Computed properties of CuInSTe (Cc)

This crystal was modelled from CuInSeTe (Cc; itself made from CuInSe2 by substitution) by replacing Se by S.

We optimised the atoms and lattice with plane-wave r2SCAN in VASP, keeping the symmetry. We then ran the hybrid HSE06 (VASP) on the result. For comparison we relaxed it with PBEsol (GPAW) and the machine-learned potential PET-OMat-S.

Computing times, on virtual CPUs of a shared Intel Xeon server
Method | k-points | One run
r2SCAN (VASP) | 5×5×5 | not given
r2SCAN (GPAW) | 5×5×5 | 2.2 min on 6 CPUs
PBEsol (GPAW) | 5×5×5 | 3.2 min on 2 CPUs
SCAN (GPAW) | 5×5×5 | 2.5 min on 8 CPUs
HSE06 (VASP) | 3×3×3 | not given
PET-OMat-S | n/a | under 1 s on 1 CPU
One run is the wall time to compute the 8-atom cell from scratch, at fixed geometry with those k-points, plus any analysis of its bands, orbitals and charges, which differs between methods.

Spin-orbit coupling is left out of the properties listed below, though the crystal holds Te. The formation energy's elemental references include the S8 molecule.

Monoclinic, Cc (No. 9), with a = 8.301 Å, b = 8.304 Å, c = 7.202 Å, β = 125.1°
Cu 4a (0.396, 0.403, 0.000)
S 4a (0.483, 0.612, 0.249)
In 4a (0.354, 0.139, 0.500)
Te 4a (0.017, 0.643, 0.251)

In has 2 S at 2.52 to 2.53 and 2 Te at 2.79 to 2.80 Å; Cu has 2 S at 2.29 to 2.31 and 2 Te at 2.60 to 2.62 Å.

At 0 K, PBEsol finds no imaginary vibration at the zone centre.

Property | Method and value
Band gap (eV) | r2SCAN gives 0.46, HSE06 gives 1.04, PBEsol gives 0.17
Formation energy (eV/atom) | r2SCAN gives −0.484, PBEsol gives −0.357, PET-OMat-S gives −0.365
Volume per atom (Å³) | r2SCAN gives 25.38, PBEsol gives 24.76, PET-OMat-S gives 26.05
Bulk modulus (GPa) | PBEsol gives 62, PET-OMat-S gives 52
Harmonic-mean electron mass (m_e) | r2SCAN gives 0.074
Harmonic-mean hole mass (m_e) | r2SCAN gives 0.44
Shear modulus (GPa) | PBEsol gives 23, PET-OMat-S gives 21

In r2SCAN the gap is direct; the valence edge is mainly Cu d and Te p.